Relaxed structures: Mg3Pt4Zn

In Mg3Pt4Zn, one Mg atom in 12 (next to 8 Pt and 4 Zn) was replaced by Ca, In or Pb. All runs used one cell of 32 atoms, in which the atoms and the lattice relaxed.

Mg3Pt4Zn (C2/m), relaxed in r2SCAN:
{"group": "C2/m", "cell": {"a": 5.866, "b": 5.864, "c": 7.604, "beta": 112.63}, "sites": [["Mg", "2a", 0, 0, 0], ["Mg", "4i", 0.2499, 0, 0.4997], ["Pt", "8j", 0.1278, 0.25, 0.7555], ["Zn", "2b", 0, 0.5, 0]]}

Mg3Pt4Zn (C2/m), relaxed in PBEsol:
{"group": "C2/m", "cell": {"a": 5.799, "b": 5.795, "c": 7.684, "beta": 112.07}, "sites": [["Mg", "2a", 0, 0, 0], ["Mg", "4i", 0.2499, 0, 0.4997], ["Pt", "8j", 0.1282, 0.25, 0.7563], ["Zn", "2b", 0, 0.5, 0]]}

Mg3Pt4Zn (C2/m), relaxed in HSE06:
{"group": "C2/m", "cell": {"a": 5.883, "b": 5.881, "c": 7.589, "beta": 112.73}, "sites": [["Mg", "2a", 0, 0, 0], ["Mg", "4i", 0.25, 0.5, 0.4999], ["Pt", "8j", 0.1273, 0.25, 0.7547], ["Zn", "2b", 0, 0.5, 0]]}

Mg3Pt4Zn (C2/m), relaxed in HSEsol:
{"group": "C2/m", "cell": {"a": 5.829, "b": 5.828, "c": 7.536, "beta": 112.68}, "sites": [["Mg", "2a", 0, 0, 0], ["Mg", "4i", 0.25, 0.5, 0.4999], ["Pt", "8j", 0.1277, 0.25, 0.7554], ["Zn", "2b", 0, 0.5, 0]]}

Ca substituting for Mg (next to 8 Pt and 4 Zn) in Mg3Pt4Zn (C2/m), 1 in 12, relaxed in r2SCAN:
{"group": "C2/m", "cell": {"a": 11.77, "b": 11.751, "c": 7.702, "beta": 112.51}, "sites": [["Ca", "2a", 0, 0, 0], ["Mg", "2b", 0, 0.5, 0], ["Mg", "4e", 0.25, 0.25, 0], ["Mg", "4i", 0.1233, 0.5, 0.4969], ["Mg", "4i", 0.1247, 0, 0.4949], ["Mg", "8j", 0.1238, 0.251, 0.4954], ["Pt", "8j", 0.0641, 0.3754, 0.7555], ["Pt", "8j", 0.0662, 0.1284, 0.7462], ["Pt", "8j", 0.1865, 0.3755, 0.2449], ["Pt", "8j", 0.1927, 0.1286, 0.253], ["Zn", "4g", 0, 0.2526, 0], ["Zn", "4i", 0.2476, 0.5, 0]]}

Ca substituting for Mg (next to 8 Pt and 4 Zn) in Mg3Pt4Zn (C2/m), 1 in 12, relaxed in PBEsol:
{"group": "C2/m", "cell": {"a": 11.642, "b": 11.628, "c": 7.761, "beta": 112.1}, "sites": [["Ca", "2a", 0, 0, 0], ["Mg", "2b", 0, 0.5, 0], ["Mg", "4e", 0.25, 0.25, 0], ["Mg", "4i", 0.1235, 0.5, 0.4973], ["Mg", "4i", 0.1247, 0, 0.495], ["Mg", "8j", 0.1241, 0.2509, 0.4961], ["Pt", "8j", 0.0642, 0.3754, 0.7561], ["Pt", "8j", 0.0661, 0.1281, 0.7477], ["Pt", "8j", 0.1863, 0.3755, 0.2444], ["Pt", "8j", 0.1918, 0.1283, 0.2514], ["Zn", "4g", 0, 0.2525, 0], ["Zn", "4i", 0.2478, 0.5, 0]]}

Ca substituting for Mg (next to 8 Pt and 4 Zn) in Mg3Pt4Zn (C2/m), 1 in 12, relaxed in HSE06:
{"group": "C2/m", "cell": {"a": 11.82, "b": 11.8, "c": 7.678, "beta": 112.7}, "sites": [["Ca", "2a", 0, 0, 0], ["Mg", "2b", 0, 0.5, 0], ["Mg", "4e", 0.25, 0.25, 0], ["Mg", "4i", 0.1233, 0.5, 0.4972], ["Mg", "4i", 0.1249, 0, 0.4953], ["Mg", "8j", 0.1237, 0.251, 0.4948], ["Pt", "8j", 0.0639, 0.3754, 0.7547], ["Pt", "8j", 0.0661, 0.1284, 0.7453], ["Pt", "8j", 0.1868, 0.3756, 0.2458], ["Pt", "8j", 0.193, 0.1287, 0.254], ["Zn", "4g", 0, 0.2526, 0], ["Zn", "4i", 0.2476, 0.5, 0.9998]]}

Ca substituting for Mg (next to 8 Pt and 4 Zn) in Mg3Pt4Zn (C2/m), 1 in 12, relaxed in HSEsol:
{"group": "C2/m", "cell": {"a": 11.706, "b": 11.689, "c": 7.623, "beta": 112.64}, "sites": [["Ca", "2a", 0, 0, 0], ["Mg", "2b", 0, 0.5, 0], ["Mg", "4e", 0.25, 0.25, 0], ["Mg", "4i", 0.1234, 0.5, 0.4973], ["Mg", "4i", 0.1249, 0, 0.4957], ["Mg", "8j", 0.1238, 0.251, 0.4953], ["Pt", "8j", 0.0641, 0.3753, 0.7555], ["Pt", "8j", 0.066, 0.1282, 0.7463], ["Pt", "8j", 0.1865, 0.3755, 0.245], ["Pt", "8j", 0.1925, 0.1285, 0.253], ["Zn", "4g", 0, 0.2523, 0], ["Zn", "4i", 0.2479, 0.5, 0.9998]]}

In substituting for Mg (next to 8 Pt and 4 Zn) in Mg3Pt4Zn (C2/m), 1 in 12, relaxed in r2SCAN:
{"group": "C2/m", "cell": {"a": 11.692, "b": 11.689, "c": 7.721, "beta": 112.28}, "sites": [["In", "2a", 0, 0, 0], ["Mg", "2b", 0, 0.5, 0], ["Mg", "4e", 0.25, 0.25, 0], ["Mg", "4i", 0.1245, 0.5, 0.4989], ["Mg", "4i", 0.1252, 0, 0.5003], ["Mg", "8j", 0.1247, 0.2502, 0.4988], ["Pt", "8j", 0.064, 0.3752, 0.7553], ["Pt", "8j", 0.0648, 0.1264, 0.7534], ["Pt", "8j", 0.1862, 0.375, 0.2449], ["Pt", "8j", 0.1883, 0.1262, 0.2464], ["Zn", "4g", 0, 0.2535, 0], ["Zn", "4i", 0.2467, 0.5, 0.0011]]}

In substituting for Mg (next to 8 Pt and 4 Zn) in Mg3Pt4Zn (C2/m), 1 in 12, relaxed in PBEsol:
{"group": "C2/m", "cell": {"a": 11.606, "b": 11.604, "c": 7.742, "beta": 112.05}, "sites": [["In", "2a", 0, 0, 0], ["Mg", "2b", 0, 0.5, 0], ["Mg", "4e", 0.25, 0.25, 0], ["Mg", "4i", 0.1246, 0.5, 0.499], ["Mg", "4i", 0.1252, 0, 0.5001], ["Mg", "8j", 0.1247, 0.2501, 0.4989], ["Pt", "8j", 0.0641, 0.3752, 0.7557], ["Pt", "8j", 0.065, 0.1263, 0.7542], ["Pt", "8j", 0.1861, 0.375, 0.2445], ["Pt", "8j", 0.188, 0.1262, 0.2457], ["Zn", "4g", 0, 0.2535, 0], ["Zn", "4i", 0.2467, 0.5, 0.0009]]}

In substituting for Mg (next to 8 Pt and 4 Zn) in Mg3Pt4Zn (C2/m), 1 in 12, relaxed in HSE06:
{"group": "C2/m", "cell": {"a": 11.743, "b": 11.744, "c": 7.684, "beta": 112.52}, "sites": [["In", "2a", 0, 0, 0], ["Mg", "2b", 0, 0.5, 0], ["Mg", "4e", 0.25, 0.25, 0], ["Mg", "4i", 0.1246, 0.5, 0.4994], ["Mg", "4i", 0.1254, 0, 0.5006], ["Mg", "8j", 0.1247, 0.2502, 0.4986], ["Pt", "8j", 0.0637, 0.3753, 0.7543], ["Pt", "8j", 0.0644, 0.1264, 0.7523], ["Pt", "8j", 0.1865, 0.375, 0.2462], ["Pt", "8j", 0.1884, 0.1261, 0.247], ["Zn", "4g", 0, 0.2533, 0], ["Zn", "4i", 0.247, 0.5, 0.0014]]}

In substituting for Mg (next to 8 Pt and 4 Zn) in Mg3Pt4Zn (C2/m), 1 in 12, relaxed in HSEsol:
{"group": "C2/m", "cell": {"a": 11.616, "b": 11.617, "c": 7.652, "beta": 112.36}, "sites": [["In", "2a", 0, 0, 0], ["Mg", "2b", 0, 0.5, 0], ["Mg", "4e", 0.25, 0.25, 0], ["Mg", "4i", 0.1246, 0.5, 0.4994], ["Mg", "4i", 0.1254, 0, 0.5005], ["Mg", "8j", 0.1247, 0.2502, 0.4987], ["Pt", "8j", 0.0639, 0.3752, 0.7552], ["Pt", "8j", 0.0646, 0.1263, 0.7533], ["Pt", "8j", 0.1862, 0.375, 0.2453], ["Pt", "8j", 0.1881, 0.1261, 0.2461], ["Zn", "4g", 0, 0.2532, 0], ["Zn", "4i", 0.2471, 0.5, 0.0014]]}

Pb substituting for Mg (next to 8 Pt and 4 Zn) in Mg3Pt4Zn (C2/m), 1 in 12, relaxed in r2SCAN:
{"group": "C2/m", "cell": {"a": 11.692, "b": 11.688, "c": 7.78, "beta": 112.03}, "sites": [["Mg", "2b", 0, 0.5, 0], ["Mg", "4e", 0.25, 0.25, 0], ["Mg", "4i", 0.1241, 0.5, 0.4979], ["Mg", "4i", 0.1257, 0, 0.5014], ["Mg", "8j", 0.1244, 0.2502, 0.4978], ["Pb", "2a", 0, 0, 0], ["Pt", "8j", 0.0639, 0.3753, 0.7547], ["Pt", "8j", 0.0656, 0.1276, 0.7508], ["Pt", "8j", 0.1862, 0.3749, 0.245], ["Pt", "8j", 0.1906, 0.1272, 0.2499], ["Zn", "4g", 0, 0.2571, 0], ["Zn", "4i", 0.243, 0.5, 0.001]]}

Pb substituting for Mg (next to 8 Pt and 4 Zn) in Mg3Pt4Zn (C2/m), 1 in 12, relaxed in PBEsol:
{"group": "C2/m", "cell": {"a": 11.6, "b": 11.597, "c": 7.806, "beta": 111.77}, "sites": [["Mg", "2b", 0, 0.5, 0], ["Mg", "4e", 0.25, 0.25, 0], ["Mg", "4i", 0.1242, 0.5, 0.4982], ["Mg", "4i", 0.1255, 0, 0.5008], ["Mg", "8j", 0.1245, 0.2503, 0.4979], ["Pb", "2a", 0, 0, 0], ["Pt", "8j", 0.064, 0.3753, 0.755], ["Pt", "8j", 0.0657, 0.1274, 0.7516], ["Pt", "8j", 0.1862, 0.375, 0.2449], ["Pt", "8j", 0.1901, 0.1271, 0.2489], ["Zn", "4g", 0, 0.257, 0], ["Zn", "4i", 0.243, 0.5, 0.0009]]}

Pb substituting for Mg (next to 8 Pt and 4 Zn) in Mg3Pt4Zn (C2/m), 1 in 12, relaxed in HSE06:
{"group": "C2/m", "cell": {"a": 11.724, "b": 11.722, "c": 7.756, "beta": 112.17}, "sites": [["Mg", "2b", 0, 0.5, 0], ["Mg", "4e", 0.25, 0.25, 0], ["Mg", "4i", 0.1243, 0.5, 0.4985], ["Mg", "4i", 0.1258, 0, 0.5019], ["Mg", "8j", 0.1245, 0.2502, 0.4981], ["Pb", "2a", 0, 0, 0], ["Pt", "8j", 0.0637, 0.3753, 0.7541], ["Pt", "8j", 0.0653, 0.1273, 0.7508], ["Pt", "8j", 0.1864, 0.3749, 0.2461], ["Pt", "8j", 0.1902, 0.1269, 0.2496], ["Zn", "4g", 0, 0.2565, 0], ["Zn", "4i", 0.2436, 0.5, 0.0015]]}

Pb substituting for Mg (next to 8 Pt and 4 Zn) in Mg3Pt4Zn (C2/m), 1 in 12, relaxed in HSEsol:
{"group": "C2/m", "cell": {"a": 11.609, "b": 11.605, "c": 7.71, "beta": 112.07}, "sites": [["Mg", "2b", 0, 0.5, 0], ["Mg", "4e", 0.25, 0.25, 0], ["Mg", "4i", 0.1243, 0.5, 0.4985], ["Mg", "4i", 0.1258, 0, 0.5018], ["Mg", "8j", 0.1245, 0.2502, 0.4981], ["Pb", "2a", 0, 0, 0], ["Pt", "8j", 0.0639, 0.3753, 0.7548], ["Pt", "8j", 0.0655, 0.1272, 0.7517], ["Pt", "8j", 0.1863, 0.3749, 0.2455], ["Pt", "8j", 0.1899, 0.1268, 0.2486], ["Zn", "4g", 0, 0.2564, 0], ["Zn", "4i", 0.2436, 0.5, 0.0014]]}
